Relaxed structures: Hf4Ti4Si5

In Hf4Ti4Si5, one Si atom in 10 (site 2 of 4) was replaced by Ga or As. All runs used one cell of 26 atoms, in which the atoms and the lattice relaxed.

Ga substituting for Si (site 2 of 4) in Hf4Ti4Si5 (Cmmm), 1 in 10, relaxed in PBE (VASP):
{"group": "Immm", "cell": {"a": 8.131, "b": 8.777, "c": 13.499}, "sites": [["Ga", "2a", 0, 0, 0], ["Hf", "8l", 0, 0.2529, 0.3805], ["Hf", "8l", 0, 0.2566, 0.1203], ["Si", "2b", 0, 0.5, 0.5], ["Si", "2c", 0, 0, 0.5], ["Si", "2d", 0, 0.5, 0], ["Si", "4i", 0, 0, 0.2487], ["Si", "8k", 0.25, 0.25, 0.25], ["Ti", "8m", 0.2431, 0, 0.3772], ["Ti", "8m", 0.249, 0.5, 0.3748]]}

As substituting for Si (site 2 of 4) in Hf4Ti4Si5 (Cmmm), 1 in 10, relaxed in PBE (VASP):
{"group": "Immm", "cell": {"a": 8.084, "b": 8.767, "c": 13.556}, "sites": [["As", "2a", 0, 0, 0], ["Hf", "8l", 0, 0.2537, 0.3808], ["Hf", "8l", 0, 0.2554, 0.1207], ["Si", "2b", 0, 0.5, 0.5], ["Si", "2c", 0, 0, 0.5], ["Si", "2d", 0, 0.5, 0], ["Si", "4i", 0, 0, 0.2504], ["Si", "8k", 0.25, 0.25, 0.25], ["Ti", "8m", 0.2448, 0, 0.377], ["Ti", "8m", 0.247, 0, 0.125]]}
